Relaxed structures: BaTiO3

In BaTiO3, every Ti atom was replaced by Zr, Sn or Ta. Each began in the structure of BaTiO3, and the atoms and the lattice relaxed within its symmetry.

BaZrO3 (Pm-3m), held on the lattice of BaTiO3, relaxed in PBE (Quantum ESPRESSO):
{"group": "Pm-3m", "cell": {"a": 4.027}, "sites": [["Ba", "1b", 0.5, 0.5, 0.5], ["O", "3d", 0, 0, 0.5], ["Zr", "1a", 0, 0, 0]]}
